Relaxed structures: MnFeSi2

In MnFeSi2, one Si atom in 16 was replaced by Ga, In or Sb. All runs used one cell of 32 atoms, in which the atoms and the lattice relaxed.

Ga substituting for Si in MnFeSi2 (Fm-3m), 1 in 16, relaxed in PBEsol:
{"group": "F-43m", "cell": {"a": 11.023}, "sites": [["Fe", "16e", 0.1245, 0.1245, 0.3755], ["Fe", "16e", 0.1273, 0.1273, 0.8727], ["Ga", "4a", 0, 0, 0], ["Mn", "16e", 0.1245, 0.1245, 0.6245], ["Mn", "16e", 0.1268, 0.1268, 0.1268], ["Si", "4b", 0, 0, 0.5], ["Si", "4c", 0.25, 0.25, 0.25], ["Si", "4d", 0.25, 0.25, 0.75], ["Si", "24f", 0, 0, 0.2501], ["Si", "24g", 0, 0.25, 0.25]]}

Ga substituting for Si in MnFeSi2 (Fm-3m), 1 in 16, relaxed in r2SCAN:
{"group": "F-43m", "cell": {"a": 11.009}, "sites": [["Fe", "16e", 0.1245, 0.1245, 0.3755], ["Fe", "16e", 0.1273, 0.1273, 0.8727], ["Ga", "4a", 0, 0, 0], ["Mn", "16e", 0.1246, 0.1246, 0.6246], ["Mn", "16e", 0.1268, 0.1268, 0.1268], ["Si", "4b", 0, 0, 0.5], ["Si", "4c", 0.25, 0.25, 0.25], ["Si", "4d", 0.25, 0.25, 0.75], ["Si", "24f", 0, 0, 0.2504], ["Si", "24g", 0.0001, 0.25, 0.25]]}

Ga substituting for Si in MnFeSi2 (Fm-3m), 1 in 16, relaxed in HSE06:
{"group": "F-43m", "cell": {"a": 10.951}, "sites": [["Fe", "16e", 0.1245, 0.1245, 0.3755], ["Fe", "16e", 0.1272, 0.1272, 0.8728], ["Ga", "4a", 0, 0, 0], ["Mn", "16e", 0.1247, 0.1247, 0.6247], ["Mn", "16e", 0.1268, 0.1268, 0.1268], ["Si", "4b", 0, 0, 0.5], ["Si", "4c", 0.25, 0.25, 0.25], ["Si", "4d", 0.25, 0.25, 0.75], ["Si", "24f", 0, 0, 0.2512], ["Si", "24g", 0.0002, 0.25, 0.25]]}

In substituting for Si in MnFeSi2 (Fm-3m), 1 in 16, spin-polarized, relaxed in PBEsol:
{"group": "F-43m", "cell": {"a": 11.097}, "sites": [["Fe", "16e", 0.1238, 0.1238, 0.3762], ["Fe", "16e", 0.1303, 0.1303, 0.8697], ["In", "4a", 0, 0, 0], ["Mn", "16e", 0.1243, 0.1243, 0.6243], ["Mn", "16e", 0.1298, 0.1298, 0.1298], ["Si", "4b", 0, 0, 0.5], ["Si", "4c", 0.25, 0.25, 0.25], ["Si", "4d", 0.25, 0.25, 0.75], ["Si", "24f", 0, 0, 0.2527], ["Si", "24g", 0.0001, 0.25, 0.75]]}

In substituting for Si in MnFeSi2 (Fm-3m), 1 in 16, spin-polarized, relaxed in r2SCAN (doubtful):
{"group": "F-43m", "cell": {"a": 11.103}, "sites": [["Fe", "16e", 0.122, 0.122, 0.378], ["Fe", "16e", 0.1312, 0.1312, 0.8688], ["In", "4a", 0, 0, 0], ["Mn", "16e", 0.1247, 0.1247, 0.6247], ["Mn", "16e", 0.1301, 0.1301, 0.1301], ["Si", "4b", 0, 0, 0.5], ["Si", "4c", 0.25, 0.25, 0.25], ["Si", "4d", 0.25, 0.25, 0.75], ["Si", "24f", 0, 0, 0.2517], ["Si", "24g", 0.0016, 0.25, 0.25]]}

Sb substituting for Si in MnFeSi2 (Fm-3m), 1 in 16, relaxed in PBEsol:
{"group": "F-43m", "cell": {"a": 11.093}, "sites": [["Fe", "16e", 0.1253, 0.1253, 0.3747], ["Fe", "16e", 0.1289, 0.1289, 0.8711], ["Mn", "16e", 0.1244, 0.1244, 0.6244], ["Mn", "16e", 0.1276, 0.1276, 0.1276], ["Sb", "4a", 0, 0, 0], ["Si", "4b", 0, 0, 0.5], ["Si", "4c", 0.25, 0.25, 0.25], ["Si", "4d", 0.25, 0.25, 0.75], ["Si", "24f", 0, 0, 0.2558], ["Si", "24g", 0, 0.25, 0.75]]}

Sb substituting for Si in MnFeSi2 (Fm-3m), 1 in 16, relaxed in r2SCAN:
{"group": "F-43m", "cell": {"a": 11.083}, "sites": [["Fe", "16e", 0.125, 0.125, 0.375], ["Fe", "16e", 0.1286, 0.1286, 0.8714], ["Mn", "16e", 0.1246, 0.1246, 0.6246], ["Mn", "16e", 0.1277, 0.1277, 0.1277], ["Sb", "4a", 0, 0, 0], ["Si", "4b", 0, 0, 0.5], ["Si", "4c", 0.25, 0.25, 0.25], ["Si", "4d", 0.25, 0.25, 0.75], ["Si", "24f", 0, 0, 0.256], ["Si", "24g", 0, 0.25, 0.75]]}

Sb substituting for Si in MnFeSi2 (Fm-3m), 1 in 16, relaxed in HSE06:
{"group": "F-43m", "cell": {"a": 11.011}, "sites": [["Fe", "16e", 0.1251, 0.1251, 0.3749], ["Fe", "16e", 0.1284, 0.1284, 0.8716], ["Mn", "16e", 0.1244, 0.1244, 0.6244], ["Mn", "16e", 0.1273, 0.1273, 0.1273], ["Sb", "4a", 0, 0, 0], ["Si", "4b", 0, 0, 0.5], ["Si", "4c", 0.25, 0.25, 0.25], ["Si", "4d", 0.25, 0.25, 0.75], ["Si", "24f", 0, 0, 0.2566], ["Si", "24g", 0.0002, 0.25, 0.25]]}
